La4Cu2LiZnSi4 (Imm2)

La4Cu2LiZnSi4 was modelled from La2CuZnSi2 (P-6m2) by replacing 50% of the Zn by Li in an ordered pattern.

How was it computed?
Our DFT code relaxed the cell in r2SCAN, with our DFT code's soft PAW datasets, plane waves to 500 eV, Gaussian smearing of 0.1 eV. A copy was also relaxed with the hybrid HSE06 (our DFT code) and PBEsol (our DFT code).

Computing times, on virtual CPUs of a shared AMD EPYC server
Method | k-points | One run
r2SCAN (our DFT code) | 8×8×8 | 2.6 min on 2 CPUs
PBEsol (our DFT code) | 8×8×8 | 2.7 min on 1 CPU
r2SCAN (our DFT code, second run) | 8×8×8 | 2.8 min on 1 CPU
HSE06 (our DFT code) | 8×8×8 | 1.7 min on 16 CPUs
HSEsol (our DFT code) | 8×8×8 | 1.8 min on 16 CPUs
One run is the wall time to compute the 12-atom cell from scratch, at fixed geometry with those k-points, plus any analysis of its bands, orbitals and charges, which differs between methods.

HSE06 tends to make a metal's bands too wide and its moments too large, so a GGA is often nearer to measurement. The density of states is a broadened average over interpolated bands, and can be 20% or more from the value at the Fermi level itself.

Where are the atoms?
The crystal is orthorhombic (Imm2). Its primitive cell in POSCAR format:
La4Cu2LiZnSi4
1.0
-4.2879 0 0
0 7.4487 0
2.144 -3.7244 -8.3306
Si Cu Li Zn La
4 2 1 1 4
Direct
0.75 0.0891 0.5
0.25 0.5787 0.5
0.4965 0.1629 0.9931
0.0035 0.6698 0.0069
0.9988 0.3322 0.9975
0.5012 0.8347 0.0025
0.25 0.9183 0.5
0.75 0.4144 0.5
0.8787 0.8771 0.7574
0.3784 0.3799 0.7567
0.6213 0.6197 0.2426
0.1216 0.1232 0.2433

What is known of its stability?
At 0 K, r2SCAN finds no imaginary vibration at the zone centre.

What does the calculation predict?
Formation energy (eV/atom): r2SCAN gives −0.651, HSE06 gives −0.666, PBEsol gives −0.592
Volume per atom (Å³): r2SCAN gives 22.17, HSE06 gives 22.12, PBEsol gives 21.29
Bulk modulus (GPa): PBEsol gives 78
Density of states within 0.4 eV of E_F (states/eV per atom): r2SCAN gives 0.52, HSE06 gives 0.42, PBEsol gives 0.58
Shear modulus (GPa): PBEsol gives 43
Debye temperature from elasticity (K): PBEsol gives 331

It has no band gap in r2SCAN, and the states at the Fermi level are mainly La d. It has none in HSE06 or HSEsol either. PBEsol in the program GPAW has no result, as it didn't converge within the allowed steps.